Relaxed structures: SrVO3

Biaxial strain was applied to SrVO3 in the (111) plane. Positive strain is tensile. The atoms and the rest of the lattice relaxed, so that the only stress is the imposed one.

SrVO3 (Pm-3m), -0.5% biaxial strain in the (111) plane, spin-polarized, relaxed in PBEsol (Quantum ESPRESSO):
{"group": "R-3m", "cell": {"a": 5.363, "c": 6.623}, "sites": [["O", "9e", 0, 0.5, 0], ["Sr", "3a", 0, 0, 0], ["V", "3b", 0, 0, 0.5]]}

SrVO3 (Pm-3m), +0.5% biaxial strain in the (111) plane, spin-polarized, relaxed in PBEsol (Quantum ESPRESSO):
{"group": "R-3m", "cell": {"a": 5.417, "c": 6.579}, "sites": [["O", "9e", 0, 0.5, 0], ["Sr", "3a", 0, 0, 0], ["V", "3b", 0, 0, 0.5]]}

SrVO3 (Pm-3m), +1% biaxial strain in the (111) plane, spin-polarized, relaxed in PBEsol (Quantum ESPRESSO):
{"group": "R-3m", "cell": {"a": 5.443, "c": 6.558}, "sites": [["O", "9e", 0, 0.5, 0], ["Sr", "3a", 0, 0, 0], ["V", "3b", 0, 0, 0.5]]}

SrVO3 (Pm-3m), +1% biaxial strain in the (111) plane, other dimensions held, spin-polarized, relaxed in PBEsol (Quantum ESPRESSO):
{"group": "R-3m", "cell": {"a": 5.443, "c": 6.601}, "sites": [["O", "9e", 0, 0.5, 0], ["Sr", "3a", 0, 0, 0], ["V", "3b", 0, 0, 0.5]]}
